Relaxed structures: SbSeCl

Sheets with different numbers of (0001) layers were taken from layered SbSeCl, stacked as in the bulk. Each sheet stands free in vacuum, and its atoms and in-plane lattice relaxed.

SbSeCl (P3m1), relaxed in r2SCAN+D3(BJ):
{"group": "P3m1", "cell": {"a": 3.979, "c": 6.142}, "sites": [["Cl", "1a", 0, 0, 0.7193], ["Sb", "1b", "1/3", "2/3", 0.0032], ["Se", "1c", "2/3", "1/3", 0.2539]]}

SbSeCl (P3m1), relaxed in rVV10:
{"group": "P3m1", "cell": {"a": 4.055, "c": 6.023}, "sites": [["Cl", "1a", 0, 0, 0.7088], ["Sb", "1b", "1/3", "2/3", 0.0038], ["Se", "1c", "2/3", "1/3", 0.2638]]}

A sheet of SbSeCl (P3m1), 1 layer, relaxed in r2SCAN+D3(BJ):
3
Lattice="3.9841 0 0 -1.992 3.4503 0 0 0 16.3431" pbc="T T F"
Cl 1.992 1.15 6.556
Sb 0 0 8.256
Se 0 2.3 9.809

A sheet of SbSeCl (P3m1), 1 layer, relaxed in rVV10:
3
Lattice="4.0459 0 0 -2.023 3.5039 0 0 0 16.3431" pbc="T T F"
Cl 2.023 1.168 6.531
Sb 0 0 8.252
Se 0 2.336 9.837

A sheet of SbSeCl (P3m1), 2 layers, relaxed in r2SCAN+D3(BJ):
6
Lattice="3.986 0 0 -1.993 3.452 0 0 0 22.3675" pbc="T T F"
Cl 1.993 1.151 6.475
Sb 0 0 8.174
Se 0 2.301 9.724
Cl 1.993 1.151 12.666
Sb 0 0 14.364
Se 0 2.301 15.912

A sheet of SbSeCl (P3m1), 2 layers, relaxed in rVV10:
6
Lattice="4.055 0 0 -2.0275 3.5117 0 0 0 22.3675" pbc="T T F"
Cl 2.028 1.171 6.508
Sb 0 0 8.227
Se 0 2.341 9.808
Cl 2.028 1.171 12.583
Sb 0 0 14.306
Se 0 2.341 15.882

A sheet of SbSeCl (P3m1), 3 layers, relaxed in r2SCAN+D3(BJ):
9
Lattice="3.9868 0 0 -1.9934 3.4526 0 0 0 28.392" pbc="T T F"
Cl 1.993 1.151 6.405
Sb 0 0 8.105
Se 0 2.302 9.654
Cl 1.993 1.151 12.584
Sb 0 0 14.282
Se 0 2.302 15.828
Cl 1.993 1.151 18.76
Sb 0 0 20.458
Se 0 2.302 22.006

A sheet of SbSeCl (P3m1), 3 layers, relaxed in rVV10:
9
Lattice="4.0577 0 0 -2.0288 3.514 0 0 0 28.392" pbc="T T F"
Cl 2.029 1.171 6.5
Sb 0 0 8.218
Se 0 2.343 9.797
Cl 2.029 1.171 12.554
Sb 0 0 14.281
Se 0 2.343 15.856
Cl 2.029 1.171 18.617
Sb 0 0 20.342
Se 0 2.343 21.916

A sheet of SbSeCl (P3m1), 4 layers, relaxed in r2SCAN+D3(BJ):
12
Lattice="3.9864 0 0 -1.9932 3.4523 0 0 0 34.4165" pbc="T T F"
Cl 1.993 1.151 6.33
Sb 0 0 8.033
Se 0 2.302 9.58
Cl 1.993 1.151 12.503
Sb 0 0 14.214
Se 0 2.302 15.757
Cl 1.993 1.151 18.673
Sb 0 0 20.384
Se 0 2.302 21.927
Cl 1.993 1.151 24.855
Sb 0 0 26.56
Se 0 2.302 28.103

A sheet of SbSeCl (P3m1), 4 layers, relaxed in rVV10:
12
Lattice="4.0546 0 0 -2.0273 3.5114 0 0 0 34.4165" pbc="T T F"
Cl 2.027 1.17 6.441
Sb 0 0 8.167
Se 0 2.341 9.746
Cl 2.027 1.17 12.51
Sb 0 0 14.257
Se 0 2.341 15.831
Cl 2.027 1.17 18.594
Sb 0 0 20.339
Se 0 2.341 21.914
Cl 2.027 1.17 24.695
Sb 0 0 26.429
Se 0 2.341 27.999
